Relaxed structures: YSc4In2N7

A uniaxial stress strained YSc4In2N7 along [010]. Positive strain is tensile. Indices refer to the conventional cell of the ordered crystal (Cm). The atoms and the rest of the lattice relaxed, so that the only stress is the imposed one.

YSc4In2N7 (Cm), +1.2% uniaxial strain along [010], relaxed in PBEsol (VASP):
{"group": "Cm", "cell": {"a": 14.064, "b": 3.292, "c": 7.885, "beta": 111.57}, "sites": [["In", "2a", 0.2151, 0.5, 0.1495], ["In", "2a", 0.5, 0.5, 0.9978], ["N", "2a", 0.0006, 0, 0.5002], ["N", "2a", 0.0722, 0.5, 0.2243], ["N", "2a", 0.1376, 0, 0.9215], ["N", "2a", 0.2105, 0.5, 0.6337], ["N", "2a", 0.2898, 0, 0.3666], ["N", "2a", 0.3623, 0.5, 0.0856], ["N", "2a", 0.4266, 0, 0.7681], ["Sc", "2a", 0.0681, 0.5, 0.71], ["Sc", "2a", 0.1424, 0, 0.4273], ["Sc", "2a", 0.3572, 0.5, 0.566], ["Sc", "2a", 0.4318, 0, 0.2911], ["Y", "2a", 0.2857, 0, 0.8583]]}

YSc4In2N7 (Cm), +2.4% uniaxial strain along [010], relaxed in PBEsol (VASP):
{"group": "Cm", "cell": {"a": 14.014, "b": 3.331, "c": 7.869, "beta": 111.46}, "sites": [["In", "2a", 0.2151, 0.5, 0.1497], ["In", "2a", 0.4998, 0.5, 0.9977], ["N", "2a", 0.0006, 0, 0.4999], ["N", "2a", 0.0723, 0.5, 0.2248], ["N", "2a", 0.1373, 0, 0.9214], ["N", "2a", 0.2107, 0.5, 0.6342], ["N", "2a", 0.2899, 0, 0.3666], ["N", "2a", 0.3621, 0.5, 0.0852], ["N", "2a", 0.4266, 0, 0.7675], ["Sc", "2a", 0.0683, 0.5, 0.7102], ["Sc", "2a", 0.1423, 0, 0.4272], ["Sc", "2a", 0.3573, 0.5, 0.5661], ["Sc", "2a", 0.4318, 0, 0.2913], ["Y", "2a", 0.2857, 0, 0.8582]]}

YSc4In2N7 (Cm), +3.6% uniaxial strain along [010], relaxed in PBEsol (VASP):
{"group": "Cm", "cell": {"a": 13.963, "b": 3.37, "c": 7.854, "beta": 111.34}, "sites": [["In", "2a", 0.2151, 0.5, 0.1499], ["In", "2a", 0.4996, 0.5, 0.9976], ["N", "2a", 0.0006, 0, 0.4996], ["N", "2a", 0.0725, 0.5, 0.2253], ["N", "2a", 0.137, 0, 0.9212], ["N", "2a", 0.211, 0.5, 0.6348], ["N", "2a", 0.2899, 0, 0.3666], ["N", "2a", 0.362, 0.5, 0.0847], ["N", "2a", 0.4265, 0, 0.767], ["Sc", "2a", 0.0685, 0.5, 0.7105], ["Sc", "2a", 0.1423, 0, 0.4271], ["Sc", "2a", 0.3574, 0.5, 0.5662], ["Sc", "2a", 0.4319, 0, 0.2915], ["Y", "2a", 0.2857, 0, 0.8581]]}

YSc4In2N7 (Cm), +3.6% uniaxial strain along [010], other dimensions held, relaxed in PBEsol (VASP):
{"group": "Cm", "cell": {"a": 14.113, "b": 3.37, "c": 7.902, "beta": 111.66}, "sites": [["In", "2a", 0, 0, 0.9978], ["In", "2a", 0.2151, 0.5, 0.1498], ["N", "2a", 0.0005, 0, 0.4999], ["N", "2a", 0.0723, 0.5, 0.2252], ["N", "2a", 0.1374, 0, 0.9215], ["N", "2a", 0.2108, 0.5, 0.6346], ["N", "2a", 0.2898, 0, 0.3665], ["N", "2a", 0.3621, 0.5, 0.0847], ["N", "2a", 0.4267, 0, 0.7674], ["Sc", "2a", 0.0682, 0.5, 0.7105], ["Sc", "2a", 0.1422, 0, 0.4274], ["Sc", "2a", 0.3574, 0.5, 0.566], ["Sc", "2a", 0.4318, 0, 0.291], ["Y", "2a", 0.2857, 0, 0.8579]]}
